RuPtRh4Co2Al8 (P2/m)

RuPtRh4Co2Al8 was modelled from IrRh2CoAl4 (R-3m) by replacing Ir by Ru, then replacing 50% of the Ru by Pt in an ordered pattern.

VASP relaxed the cell in r2SCAN, with PBE PAW potentials (Al, Co, Ru_pv, Rh_pv, Pt), a 450 eV cutoff, Gaussian smearing of 0.1 eV. A copy was also relaxed with the machine-learned potential PET-OMat-S.

Computing times, on virtual CPUs of a shared Intel Xeon server
Method | k-points | One run
r2SCAN (VASP) | 10×6×6 | 7.1 min on 16 CPUs
PET-OMat-S | n/a | under 1 s on 1 CPU
One run is the wall time to compute the 16-atom cell from scratch, at fixed geometry with those k-points, plus any analysis of its bands, orbitals and charges, which differs between methods.

The properties listed below are for a state with no moment on Co. The density of states is a broadened average over interpolated bands, and can be 20% or more from the value at the Fermi level itself. The k-mesh alone changes the proportions of a cell here by 10.3%, so axial ratios and single lattice constants are uncertain by about that much.

Method | Formation energy (eV/atom) | Volume per atom (Å³) | Bulk modulus (GPa) | Density of states within 0.4 eV of E_F (states/eV per atom)
r2SCAN | −0.953 | 12.88 | n/a | 0.36
PET-OMat-S | −0.899 | 13.20 | 185 | n/a

It has no band gap in r2SCAN, and the states at the Fermi level are mainly Co d and Rh d.

At 0 K, PET-OMat-S finds no imaginary vibration in a supercell of 32 atoms. Its r2SCAN energy of mixing from RuRh2CoAl4 and PtRh2CoAl4 in the R-3m structure is −8 meV/atom.

The crystal is monoclinic (P2/m). Its primitive cell in extended XYZ format, in Å:
16
Lattice="-2.0882 -3.6169 0 -6.2586 3.6134 0.0005 2.0866 -1.2047 -6.8284" pbc="T T T"
Al -4.132 2.386 -4.33
Al -2.125 -1.184 -4.316
Al -0.04 0.023 -2.498
Al -4.135 -0.024 -2.512
Al -0.007 -2.407 -6.041
Al -2.079 1.2 -5.997
Al -6.253 1.199 -0.787
Al -2.093 1.208 -0.831
Co 0 0 0
Co -4.173 -0.002 0
Rh -4.192 2.42 -1.688
Rh -2.07 -1.216 -1.677
Rh 0.02 -0.011 -5.14
Rh -4.19 0.008 -5.151
Pt -0.001 -2.411 -3.414
Ru -2.086 1.204 -3.414